Relaxed structures: W2Mo4RuIr

In W2Mo4RuIr, every Ir atom was replaced by Cu, Rh or Ag. Each began in the structure of W2Mo4RuIr, and the atoms and the lattice relaxed within its symmetry.

W2Mo4RuIr (Pmmm), relaxed in optPBE-vdW (VASP):
{"group": "Pmmm", "cell": {"a": 4.986, "b": 4.988, "c": 5.057}, "sites": [["Ir", "1h", 0.5, 0.5, 0.5], ["Mo", "2k", 0.2489, 0.5, 0], ["Mo", "2n", 0, 0.2469, 0.5], ["Ru", "1a", 0, 0, 0], ["W", "2s", 0.5, 0, 0.2489]]}

W2Mo4RuCu (Pmmm), relaxed in PBEsol (our DFT code):
{"group": "Pmmm", "cell": {"a": 4.875, "b": 4.888, "c": 4.965}, "sites": [["Cu", "1h", 0.5, 0.5, 0.5], ["Mo", "2k", 0.2517, 0.5, 0], ["Mo", "2n", 0, 0.2498, 0.5], ["Ru", "1a", 0, 0, 0], ["W", "2s", 0.5, 0, 0.2504]]}

W2Mo4RuCu (Pmmm), relaxed in optPBE-vdW (VASP):
{"group": "Pmmm", "cell": {"a": 4.939, "b": 4.955, "c": 5.034}, "sites": [["Cu", "1h", 0.5, 0.5, 0.5], ["Mo", "2k", 0.252, 0.5, 0], ["Mo", "2n", 0, 0.2498, 0.5], ["Ru", "1a", 0, 0, 0], ["W", "2s", 0.5, 0, 0.2505]]}

W2Mo4RuRh (Pmmm), relaxed in PBEsol (our DFT code):
{"group": "Pmmm", "cell": {"a": 4.913, "b": 4.92, "c": 4.986}, "sites": [["Mo", "2k", 0.2487, 0.5, 0], ["Mo", "2n", 0, 0.2468, 0.5], ["Rh", "1h", 0.5, 0.5, 0.5], ["Ru", "1a", 0, 0, 0], ["W", "2s", 0.5, 0, 0.2489]]}

W2Mo4RuRh (Pmmm), relaxed in optPBE-vdW (VASP):
{"group": "Pmmm", "cell": {"a": 4.976, "b": 4.984, "c": 5.052}, "sites": [["Mo", "2k", 0.2487, 0.5, 0], ["Mo", "2n", 0, 0.2467, 0.5], ["Rh", "1h", 0.5, 0.5, 0.5], ["Ru", "1a", 0, 0, 0], ["W", "2s", 0.5, 0, 0.2489]]}

W2Mo4RuAg (Pmmm), relaxed in PBEsol (our DFT code):
{"group": "Pmmm", "cell": {"a": 4.932, "b": 4.961, "c": 5.015}, "sites": [["Ag", "1h", 0.5, 0.5, 0.5], ["Mo", "2k", 0.2449, 0.5, 0], ["Mo", "2n", 0, 0.2426, 0.5], ["Ru", "1a", 0, 0, 0], ["W", "2s", 0.5, 0, 0.2459]]}

W2Mo4RuAg (Pmmm), relaxed in optPBE-vdW (VASP):
{"group": "Pmmm", "cell": {"a": 4.997, "b": 5.032, "c": 5.083}, "sites": [["Ag", "1h", 0.5, 0.5, 0.5], ["Mo", "2k", 0.2443, 0.5, 0], ["Mo", "2n", 0, 0.2418, 0.5], ["Ru", "1a", 0, 0, 0], ["W", "2s", 0.5, 0, 0.2455]]}
